Hexagonal Nb4AuGaC2 from first principles

This crystal was modelled from Nb4AuAlC2 (P-6m2) by replacing Al by Ga.

Structure relaxed by r2SCAN in our DFT code. Relaxed separately: PBEsol (our DFT code) and the machine-learned potential PET-MAD-S 1.6.

Computing times, on virtual CPUs of a shared AMD EPYC server
Method | k-points | One run
r2SCAN (our DFT code) | 13×13×3 | 57 s on 1 CPU
PBEsol (our DFT code) | 13×13×3 | 34 s on 1 CPU
TPSS (VASP) | 13×13×3 | not given
HSE06 (our DFT code) | 11×11×3 | 39 s on 6 CPUs
PET-MAD-S 1.6 | n/a | under 1 s on 1 CPU
One run is the wall time to compute the 8-atom cell from scratch, at fixed geometry with those k-points, plus any analysis of its bands, orbitals and charges, which differs between methods.

The formation energy's elemental references include diamond-cubic C. The resistivity is only the part that phonons cause in a perfect, ordered crystal, by the Boltzmann equation with harmonic phonons and no thermal expansion. In tests, half of 74 compounds measured 1.1 to 2 times r2SCAN's value, or 1.2 to 2.1 times PBEsol's, in part from their defects. A quarter measured more, carbides often several times as much, and a few about a third less than was computed. Spin-orbit coupling is left out, and can matter with Au: in tests with Ta, W, Re, Ir and Pt, leaving it out put the resistivity 4 to 36% low. The mean over directions is the inverse of the mean conductivity, and is near a polycrystal's value.

Property | r2SCAN | PBEsol | PET-MAD-S 1.6
Formation energy (eV/atom) | −0.576 | −0.556 | −0.563
Volume per atom (Å³) | 14.73 | 14.41 | 14.66
Resistivity from phonons at 300 K (mean over directions), in μΩ cm | 29.4 | 23.7 | n/a
Bulk modulus (GPa) | n/a | 204 | 179

It has no band gap in r2SCAN, and the states at the Fermi level are mainly Nb d. It has none in HSE06 either.

At 0 K, r2SCAN finds no imaginary vibration in a supercell of 400 atoms.

The crystal is hexagonal (P-6m2). Its primitive cell in extended XYZ format, in Å:
8
Lattice="3.1598 0 0 -1.5799 2.7365 0 0 0 13.6242" pbc="T T T"
C 1.58 0.912 3.429
C 1.58 0.912 10.195
Ga 0 1.824 6.812
Nb 0 0 4.646
Nb 0 0 8.979
Nb 0 1.824 2.253
Nb 0 1.824 11.371
Au 0 0 0